Relaxed structures: In3Ga3P2Sb4

In In3Ga3P2Sb4, one In atom in 6 (next to 4 Sb) was replaced by Sn or Pb. All runs used one cell of 24 atoms, in which the atoms and the lattice relaxed.

In3Ga3P2Sb4 (P2), relaxed in PBE (VASP):
{"group": "P2", "cell": {"a": 6.2, "b": 6.279, "c": 9.709, "beta": 108.54}, "sites": [["Ga", "1a", 0, 0.0002, 0], ["Ga", "2e", 0.3202, 0, 0.6415], ["In", "1c", 0.5, 0.5005, 0], ["In", "2e", 0.178, 0.4999, 0.3547], ["P", "1b", 0, 0.2308, 0.5], ["P", "1d", 0.5, 0.7697, 0.5], ["Sb", "2e", 0.1622, 0.7681, 0.8219], ["Sb", "2e", 0.3412, 0.2313, 0.178]]}

Sn substituting for In (next to 4 Sb) in In3Ga3P2Sb4 (P2), 1 in 6, relaxed in PBE (VASP):
24
Lattice="6.2592 -0.0087 6.284 -6.2592 0.0087 6.284 3.1426 -9.192 0" pbc="T T T"
Sb 1.551 -1.645 1.437
Sb 1.542 -7.541 1.466
In 3.134 -5.925 3.124
Sn 3.13 -0.004 3.146
In 0.005 -3.3 3.159
In -3.13 0.004 3.154
Sb -1.539 -7.53 4.81
Sb 4.687 -7.55 4.842
P 1.583 -4.623 4.839
Sb -1.577 -1.654 4.81
Sb 4.714 -1.651 4.842
Ga -3.118 -9.112 6.289
Ga -0.011 -5.892 6.29
Ga 6.283 -5.885 6.282
Ga -3.105 -3.291 6.29
Ga 3.118 -3.316 6.282
Ga 0.002 -0.071 6.289
Sb 1.591 -7.547 7.721
P -1.558 -4.592 7.743
P 4.701 -4.6 7.71
Sb 1.6 -1.651 7.75
In 3.137 -5.892 9.443
In 0.008 -3.267 9.408
P 1.559 -4.569 11.123

Sn substituting for In (next to 4 Sb) in In3Ga3P2Sb4 (P2), 1 in 6, relaxed in revTPSS (VASP):
24
Lattice="6.1965 -0.0038 6.2268 -6.1965 0.0038 6.2268 3.1042 -9.0322 0" pbc="T T T"
Sb 1.524 -1.617 1.413
Sb 1.52 -7.408 1.454
In 3.098 -5.825 3.106
In -0.003 -3.257 3.121
In -3.098 0.002 3.132
Sb -1.531 -7.392 4.774
Sb 4.649 -7.419 4.804
P 1.554 -4.548 4.808
Sb -1.562 -1.636 4.774
Sb 4.651 -1.617 4.804
Ga -3.105 -8.951 6.222
Ga -0.02 -5.788 6.247
Ga 6.229 -5.777 6.218
Ga 3.071 -3.26 6.218
Ga -3.072 -3.24 6.247
Ga 0.012 -0.078 6.222
Sb 1.58 -7.415 7.639
P 4.65 -4.518 7.612
P -1.546 -4.514 7.678
Sb 1.584 -1.625 7.681
In 3.107 -5.776 9.348
In 0.007 -3.208 9.333
Sn -3.098 0.002 9.327
P 1.55 -4.484 11.034

Pb substituting for In (next to 4 Sb) in In3Ga3P2Sb4 (P2), 1 in 6, relaxed in PBE (VASP):
24
Lattice="6.2683 -0.008 6.3019 -6.2683 0.008 6.3019 3.1463 -9.2135 0" pbc="T T T"
Sb 1.528 -1.685 1.398
Sb 1.55 -7.562 1.47
In 3.134 -5.931 3.132
In -0.001 -3.289 3.167
In -3.134 0.004 3.159
Pb 3.134 -0.004 3.16
Sb -1.542 -7.56 4.827
P 1.579 -4.618 4.842
Sb -1.58 -1.645 4.827
Sb 4.66 -7.523 4.898
Sb 4.755 -1.698 4.898
Ga -3.121 -9.146 6.31
Ga -0.01 -5.897 6.289
Ga 6.292 -5.89 6.315
Ga -3.112 -3.309 6.289
Ga 3.123 -3.331 6.315
Ga -0.001 -0.06 6.31
Sb 1.619 -7.529 7.7
P -1.561 -4.603 7.757
P 4.707 -4.611 7.757
Sb 1.597 -1.652 7.772
In 0.013 -3.283 9.434
In 3.148 -5.925 9.469
P 1.567 -4.596 11.144

Pb substituting for In (next to 4 Sb) in In3Ga3P2Sb4 (P2), 1 in 6, relaxed in revTPSS (VASP):
24
Lattice="6.2026 -0.0015 6.2459 -6.2026 0.0015 6.2459 3.1039 -9.0563 0" pbc="T T T"
Sb 1.502 -1.656 1.368
Sb 1.522 -7.428 1.463
In 3.101 -5.829 3.11
In -0.004 -3.235 3.131
In -3.101 0.001 3.14
Pb 3.101 -0.001 3.123
Sb -1.537 -7.432 4.794
P 1.556 -4.538 4.807
Sb -1.561 -1.623 4.794
Sb 4.608 -7.392 4.871
Sb 4.698 -1.666 4.871
Ga -0.016 -5.796 6.228
Ga -3.083 -3.258 6.228
Ga -3.11 -8.985 6.252
Ga 6.226 -5.782 6.257
Ga 3.081 -3.275 6.257
Ga 0.011 -0.07 6.252
Sb 1.602 -7.4 7.614
P -1.549 -4.527 7.679
P 4.653 -4.529 7.674
Sb 1.582 -1.628 7.709
In 3.108 -5.821 9.377
In 0.003 -3.227 9.356
P 1.548 -4.518 11.053
